Relaxed structures: RuCoNi2Si8

In RuCoNi2Si8, one Ni atom in 4 was replaced by Al, Cu or Zn. All runs used one cell of 24 atoms, in which the atoms and the lattice relaxed.

RuCoNi2Si8 (Fmmm), relaxed in r2SCAN:
{"group": "Fmmm", "cell": {"a": 7.662, "b": 7.675, "c": 10.841}, "sites": [["Co", "4b", 0, 0, 0.5], ["Ni", "8f", 0.25, 0.25, 0.25], ["Ru", "4a", 0, 0, 0], ["Si", "16m", 0, 0.242, 0.3737], ["Si", "16n", 0.242, 0, 0.3734]]}

RuCoNi2Si8 (Fmmm), relaxed in PBEsol:
{"group": "Fmmm", "cell": {"a": 7.657, "b": 7.669, "c": 10.84}, "sites": [["Co", "4b", 0, 0, 0.5], ["Ni", "8f", 0.25, 0.25, 0.25], ["Ru", "4a", 0, 0, 0], ["Si", "16m", 0, 0.2421, 0.3738], ["Si", "16n", 0.2421, 0, 0.3733]]}

Al substituting for Ni in RuCoNi2Si8 (Fmmm), 1 in 4, relaxed in r2SCAN:
{"group": "C222", "cell": {"a": 7.844, "b": 10.704, "c": 7.853}, "sites": [["Al", "2d", 0, 0, 0.5], ["Co", "4k", 0.25, 0.25, 0.2371], ["Ni", "2a", 0, 0, 0], ["Ni", "2b", 0, 0.5, 0], ["Ni", "2c", 0, 0.5, 0.5], ["Ru", "4k", 0.25, 0.25, 0.7396], ["Si", "8l", 0.0073, 0.377, 0.2467], ["Si", "8l", 0.011, 0.1301, 0.2323], ["Si", "8l", 0.2339, 0.3704, 0.4799], ["Si", "8l", 0.2487, 0.3765, 0.9997]]}

Al substituting for Ni in RuCoNi2Si8 (Fmmm), 1 in 4, relaxed in PBEsol:
{"group": "C222", "cell": {"a": 7.839, "b": 10.714, "c": 7.846}, "sites": [["Al", "2d", 0, 0, 0.5], ["Co", "4k", 0.25, 0.25, 0.2364], ["Ni", "2a", 0, 0, 0], ["Ni", "2b", 0, 0.5, 0], ["Ni", "2c", 0, 0.5, 0.5], ["Ru", "4k", 0.25, 0.25, 0.7391], ["Si", "8l", 0.007, 0.3771, 0.2465], ["Si", "8l", 0.0107, 0.1303, 0.2324], ["Si", "8l", 0.2338, 0.3704, 0.4797], ["Si", "8l", 0.2485, 0.3765, 0.9991]]}

Al substituting for Ni in RuCoNi2Si8 (Fmmm), 1 in 4, relaxed in r2SCAN+SOC:
{"group": "C222", "cell": {"a": 7.841, "b": 10.711, "c": 7.85}, "sites": [["Al", "2d", 0, 0, 0.5], ["Co", "4k", 0.25, 0.25, 0.2369], ["Ni", "2a", 0, 0, 0], ["Ni", "2b", 0, 0.5, 0], ["Ni", "2c", 0, 0.5, 0.5], ["Ru", "4k", 0.25, 0.25, 0.7395], ["Si", "8l", 0.0072, 0.377, 0.2467], ["Si", "8l", 0.011, 0.1301, 0.2324], ["Si", "8l", 0.2339, 0.3704, 0.4798], ["Si", "8l", 0.2487, 0.3765, 0.9995]]}

Cu substituting for Ni in RuCoNi2Si8 (Fmmm), 1 in 4, relaxed in r2SCAN:
{"group": "C222", "cell": {"a": 7.72, "b": 10.8, "c": 7.722}, "sites": [["Co", "4k", 0.25, 0.25, 0.2454], ["Cu", "2d", 0, 0, 0.5], ["Ni", "2a", 0, 0, 0], ["Ni", "2b", 0, 0.5, 0], ["Ni", "2c", 0, 0.5, 0.5], ["Ru", "4k", 0.25, 0.25, 0.7453], ["Si", "8l", 0.0078, 0.3766, 0.2485], ["Si", "8l", 0.0091, 0.126, 0.2437], ["Si", "8l", 0.2445, 0.3741, 0.4875], ["Si", "8l", 0.2492, 0.3761, 0.0047]]}

Cu substituting for Ni in RuCoNi2Si8 (Fmmm), 1 in 4, relaxed in PBEsol:
{"group": "C222", "cell": {"a": 7.72, "b": 10.794, "c": 7.721}, "sites": [["Co", "4k", 0.25, 0.25, 0.2453], ["Cu", "2d", 0, 0, 0.5], ["Ni", "2a", 0, 0, 0], ["Ni", "2b", 0, 0.5, 0], ["Ni", "2c", 0, 0.5, 0.5], ["Ru", "4k", 0.25, 0.25, 0.7453], ["Si", "8l", 0.0076, 0.3766, 0.2486], ["Si", "8l", 0.0088, 0.126, 0.244], ["Si", "8l", 0.2447, 0.3743, 0.4877], ["Si", "8l", 0.2492, 0.3762, 0.0045]]}

Cu substituting for Ni in RuCoNi2Si8 (Fmmm), 1 in 4, relaxed in r2SCAN+SOC:
{"group": "C222", "cell": {"a": 7.719, "b": 10.808, "c": 7.717}, "sites": [["Co", "4k", 0.25, 0.25, 0.2453], ["Cu", "2d", 0, 0, 0.5], ["Ni", "2a", 0, 0, 0], ["Ni", "2b", 0, 0.5, 0], ["Ni", "2c", 0, 0.5, 0.5], ["Ru", "4k", 0.25, 0.25, 0.7454], ["Si", "8l", 0.0078, 0.3765, 0.2486], ["Si", "8l", 0.009, 0.1261, 0.2438], ["Si", "8l", 0.2445, 0.3743, 0.4876], ["Si", "8l", 0.2492, 0.3762, 0.0047]]}

Zn substituting for Ni in RuCoNi2Si8 (Fmmm), 1 in 4, relaxed in r2SCAN:
{"group": "C222", "cell": {"a": 7.802, "b": 10.759, "c": 7.786}, "sites": [["Co", "4k", 0.25, 0.25, 0.2413], ["Ni", "2a", 0, 0, 0], ["Ni", "2b", 0, 0.5, 0], ["Ni", "2c", 0, 0.5, 0.5], ["Ru", "4k", 0.25, 0.25, 0.7428], ["Si", "8l", 0.0075, 0.3765, 0.2473], ["Si", "8l", 0.0101, 0.1293, 0.2365], ["Si", "8l", 0.2377, 0.3717, 0.484], ["Si", "8l", 0.2487, 0.3767, 0.0021], ["Zn", "2d", 0, 0, 0.5]]}

Zn substituting for Ni in RuCoNi2Si8 (Fmmm), 1 in 4, relaxed in PBEsol:
{"group": "C222", "cell": {"a": 7.794, "b": 10.785, "c": 7.769}, "sites": [["Co", "4k", 0.25, 0.25, 0.2415], ["Ni", "2a", 0, 0, 0], ["Ni", "2b", 0, 0.5, 0], ["Ni", "2c", 0, 0.5, 0.5], ["Ru", "4k", 0.25, 0.25, 0.7431], ["Si", "8l", 0.0072, 0.3765, 0.2473], ["Si", "8l", 0.0098, 0.1294, 0.2369], ["Si", "8l", 0.2379, 0.3718, 0.4845], ["Si", "8l", 0.2486, 0.3768, 0.0021], ["Zn", "2d", 0, 0, 0.5]]}

Zn substituting for Ni in RuCoNi2Si8 (Fmmm), 1 in 4, relaxed in r2SCAN+SOC:
{"group": "C222", "cell": {"a": 7.8, "b": 10.761, "c": 7.784}, "sites": [["Co", "4k", 0.25, 0.25, 0.2415], ["Ni", "2a", 0, 0, 0], ["Ni", "2b", 0, 0.5, 0], ["Ni", "2c", 0, 0.5, 0.5], ["Ru", "4k", 0.25, 0.25, 0.743], ["Si", "8l", 0.0074, 0.3765, 0.2473], ["Si", "8l", 0.0101, 0.1293, 0.2365], ["Si", "8l", 0.2377, 0.3717, 0.4841], ["Si", "8l", 0.2487, 0.3767, 0.0023], ["Zn", "2d", 0, 0, 0.5]]}
